Crystal record: Ca2PtSi (Amm2)

This crystal was built from Sr2PtSi (Amm2) by replacing Sr by Ca.

Structure relaxed by r2SCAN in our DFT code. Relaxed separately: the hybrid HSE06 (our DFT code).

Computing times, on virtual CPUs of a shared AMD EPYC server
Method | k-points | One run
r2SCAN (our DFT code) | 8×8×8 | 67 s on 1 CPU
SCAN+rVV10 (VASP) | 8×8×8 | not given
r2SCAN+SOC (our DFT code) | 8×8×8 | 2.1 min on 1 CPU
HSE06 (our DFT code) | 7×7×7 | 95 s on 2 CPUs
One run is the wall time to compute the 4-atom cell from scratch, at fixed geometry with those k-points, plus any analysis of its bands, orbitals and charges, which differs between methods.

The plasma energy is the unscreened one, from the bands' slopes on the Fermi surface, which was sampled on a fine grid of its own, and not on the k-mesh. It is not the plasmon's energy, which is shifted by transitions between bands. Among metals that have been measured, Drude fits to optical data mostly come within 10% of such values for simple and noble metals. They are up to about 40% lower for transition metals and their compounds, and lower still for strongly correlated ones. The mean over directions is a root mean square. Spin-orbit coupling can matter with Pt: in tests on metals with 5d elements, it lowered the plasma energy by 5% typically and 17% at most. The resistivity is only the part that phonons cause in a perfect, ordered crystal, by the Boltzmann equation with harmonic phonons and no thermal expansion. In tests, half of 74 compounds measured 1.1 to 2 times r2SCAN's value, or 1.2 to 2.1 times PBEsol's, in part from their defects. A quarter measured more, carbides often several times as much, and a few about a third less than was computed. Spin-orbit coupling is left out, and can matter with Pt: in tests with Ta, W, Re, Ir and Pt, leaving it out put the resistivity 4 to 36% low. The mean over directions is the inverse of the mean conductivity, and is near a polycrystal's value. HSE06 tends to make a metal's bands too wide and its moments too large, so a GGA is often nearer to measurement.

The crystal is orthorhombic (Amm2). Its primitive cell in POSCAR format:
Ca2PtSi
1.0
4.3054 0 0
0 2.2893 4.9828
0 -2.2893 4.9828
Si Ca Pt
1 2 1
Direct
0.5 0.3986 0.3986
0 0 0
0.5 0.7076 0.7076
0 0.302 0.302

Property | r2SCAN | HSE06
Formation energy (eV/atom) | −0.854 | −0.814
Volume per atom (Å³) | 24.56 | 24.84
Resistivity from phonons at 300 K (mean over directions), in μΩ cm | 37.0 | n/a
Drude plasma energy (mean over directions), in eV | 3.97 | n/a

It has no band gap in r2SCAN. It has none in HSE06 either.

At 0 K, r2SCAN finds no imaginary vibration in a supercell of 108 atoms.